Relaxed structures: Ta2AgF12

Sheets with different numbers of (001) layers were taken from layered Ta2AgF12, stacked as in the bulk. Each sheet stands free in vacuum, and its atoms and in-plane lattice relaxed.

Ta2AgF12 (P-1), relaxed in r2SCAN+D3(BJ) (our DFT code):
{"group": "P-1", "cell": {"a": 5.044, "b": 5.468, "c": 8.871, "alpha": 76.42, "beta": 88.23, "gamma": 65.11}, "sites": [["Ag", "1a", 0, 0, 0], ["F", "2i", 0.1658, 0.2519, 0.2729], ["F", "2i", 0.1828, 0.2802, 0.6246], ["F", "2i", 0.1979, 0.2758, 0.9242], ["F", "2i", 0.2826, 0.7373, 0.8666], ["F", "2i", 0.2934, 0.7469, 0.5483], ["F", "2i", 0.3584, 0.6929, 0.2227], ["Ta", "2i", 0.2319, 0.5229, 0.7231]]}

Ta2AgF12 (P-1), relaxed in rVV10 (our DFT code):
{"group": "P-1", "cell": {"a": 5.072, "b": 5.518, "c": 8.978, "alpha": 76.07, "beta": 88.01, "gamma": 64.65}, "sites": [["Ag", "1a", 0, 0, 0], ["F", "2i", 0.1705, 0.2504, 0.2742], ["F", "2i", 0.1851, 0.2793, 0.6237], ["F", "2i", 0.2042, 0.2751, 0.9256], ["F", "2i", 0.2871, 0.738, 0.8641], ["F", "2i", 0.2906, 0.7519, 0.546], ["F", "2i", 0.3514, 0.6961, 0.2269], ["Ta", "2i", 0.2326, 0.5236, 0.7218]]}

Ta2AgF12 (P-1), relaxed in LDA (SIESTA):
{"group": "P-1", "cell": {"a": 4.82, "b": 5.239, "c": 8.538, "alpha": 77.06, "beta": 89.37, "gamma": 67.15}, "sites": [["Ag", "1a", 0, 0, 0], ["F", "2i", 0.1621, 0.2295, 0.274], ["F", "2i", 0.1741, 0.2794, 0.6219], ["F", "2i", 0.2082, 0.2917, 0.9294], ["F", "2i", 0.3062, 0.761, 0.5377], ["F", "2i", 0.3139, 0.7527, 0.8657], ["F", "2i", 0.3397, 0.6802, 0.2286], ["Ta", "2i", 0.2395, 0.534, 0.7194]]}

A sheet of Ta2AgF12 (P-1), 1 layer, relaxed in r2SCAN+D3(BJ) (our DFT code):
15
Lattice="5.013 0.0529 0 -2.2867 4.9632 0 0 0 20.8894" pbc="T T F"
F 0.796 2.233 6.563
F -0.835 4.346 7.198
F 3.559 1.853 8.087
Ta 0.016 2.955 8.065
F 1.584 3.94 8.521
F 0.811 1.595 9.314
F -0.691 3.745 9.786
Ag 0 0 10.445
F 3.417 1.271 11.103
F 1.916 3.421 11.576
F 1.143 1.076 12.368
Ta 2.711 2.061 12.825
F -0.833 3.163 12.803
F 3.561 0.67 13.691
F 1.931 2.783 14.326

A sheet of Ta2AgF12 (P-1), 1 layer, relaxed in rVV10 (our DFT code):
15
Lattice="5.0587 -0.0274 0 -2.3875 5.008 0 0 0 20.8894" pbc="T T F"
F 0.692 2.241 6.494
F -0.911 4.422 7.14
Ta -0.063 3.005 8.018
F 3.483 1.841 8.065
F 1.543 4 8.436
F 0.767 1.632 9.273
F -0.729 3.81 9.782
Ag 0 0 10.445
F 3.4 1.171 11.107
F 1.904 3.348 11.616
F 1.128 0.981 12.453
F -0.812 3.14 12.825
Ta 2.734 1.975 12.871
F 3.582 0.558 13.75
F 1.98 2.739 14.396

A sheet of Ta2AgF12 (P-1), 1 layer, relaxed in LDA (SIESTA):
15
Lattice="4.784 0.0533 0 -2.1798 4.7698 0 0 0 20.8894" pbc="T T F"
F 0.815 2.108 6.589
F -0.793 4.234 7.284
Ta 0.068 2.83 8.099
F 3.409 1.711 8.156
F 1.649 3.807 8.489
F 0.922 1.506 9.319
F -0.551 3.564 9.851
Ag 0 0 10.445
F 3.155 1.259 11.039
F 1.682 3.317 11.57
F 0.955 1.016 12.4
F -0.804 3.112 12.733
Ta 2.536 1.993 12.79
F 3.398 0.589 13.605
F 1.79 2.715 14.301

A sheet of Ta2AgF12 (P-1), 2 layers, relaxed in r2SCAN+D3(BJ) (our DFT code):
30
Lattice="5.0327 0.0338 0 -2.3152 4.9562 0 0 0 29.5796" pbc="T T F"
F 0.758 2.215 6.605
F -0.859 4.337 7.252
F 3.544 1.828 8.136
Ta -0.012 2.939 8.111
F 1.563 3.917 8.563
F 0.785 1.575 9.353
F -0.709 3.727 9.838
Ag 2.716 4.965 10.493
F 3.418 1.211 11.142
F 1.933 3.366 11.636
F 1.151 1.033 12.405
F -0.826 3.101 12.838
Ta 2.729 1.997 12.87
F 3.574 0.584 13.714
F 1.949 2.72 14.376
F 1.064 0.035 15.203
F -0.561 2.171 15.866
Ta 0.283 0.758 16.709
F 1.523 4.611 16.742
F 1.862 1.722 17.174
F -1.236 4.345 17.943
F -0.406 1.545 18.438
Ag 3.014 2.78 19.087
F 1.406 3.984 19.742
F 2.228 1.18 20.226
F -0.865 3.795 21.016
F 4.501 0.961 21.443
Ta 0.71 4.773 21.468
F 1.556 3.375 22.328
F 2.255 0.54 22.975

A sheet of Ta2AgF12 (P-1), 2 layers, relaxed in rVV10 (our DFT code):
30
Lattice="5.0637 -0.0185 0 -2.3811 4.9952 0 0 0 29.5796" pbc="T T F"
F 0.688 2.235 6.473
F -0.918 4.41 7.13
F 3.485 1.831 8.041
Ta -0.067 2.99 8.001
F 1.538 3.983 8.424
F 0.764 1.612 9.25
F -0.735 3.783 9.769
Ag 2.671 4.966 10.428
F 3.391 1.171 11.087
F 1.898 3.347 11.612
F 1.118 0.983 12.413
F -0.826 3.116 12.812
Ta 2.726 1.964 12.854
F 3.573 0.531 13.716
F 1.95 2.72 14.377
F 1.052 0.013 15.202
F -0.57 2.201 15.864
Ta 0.276 0.768 16.725
F 1.447 4.612 16.768
F 1.884 1.749 17.166
F -1.276 4.38 17.968
F -0.388 1.561 18.493
Ag 3.015 2.742 19.151
F 1.357 3.944 19.81
F 2.238 1.12 20.329
F -0.916 3.744 21.155
F 4.581 0.882 21.538
Ta 0.689 4.738 21.578
F 1.54 3.318 22.449
F 2.315 0.497 23.107

A sheet of Ta2AgF12 (P-1), 2 layers, relaxed in LDA (SIESTA):
30
Lattice="4.8119 0.0474 0 -2.199 4.7839 0 0 0 29.5796" pbc="T T F"
F 0.824 2.095 6.783
F -0.774 4.226 7.492
Ta 0.089 2.818 8.299
F 3.454 1.698 8.365
F 1.677 3.789 8.681
F 0.948 1.488 9.51
F -0.521 3.554 10.052
Ag -2.163 4.755 10.63
F 3.206 1.216 11.223
F 1.741 3.29 11.757
F 1.001 1.006 12.557
F -0.778 3.077 12.904
Ta 2.592 1.957 12.969
F 3.451 0.54 13.779
F 1.824 2.681 14.476
F -1.135 4.775 15.103
F -0.562 2.132 15.801
Ta 0.296 0.715 16.61
F 1.468 4.378 16.675
F 1.888 1.666 17.023
F -1.052 4.166 17.823
F -0.317 1.456 18.357
Ag 2.853 2.701 18.95
F 1.21 3.901 19.527
F 1.941 1.184 20.07
F -0.987 3.667 20.899
F 4.246 1.022 21.214
Ta 0.6 4.638 21.28
F 1.464 3.23 22.088
F 2.065 0.577 22.796
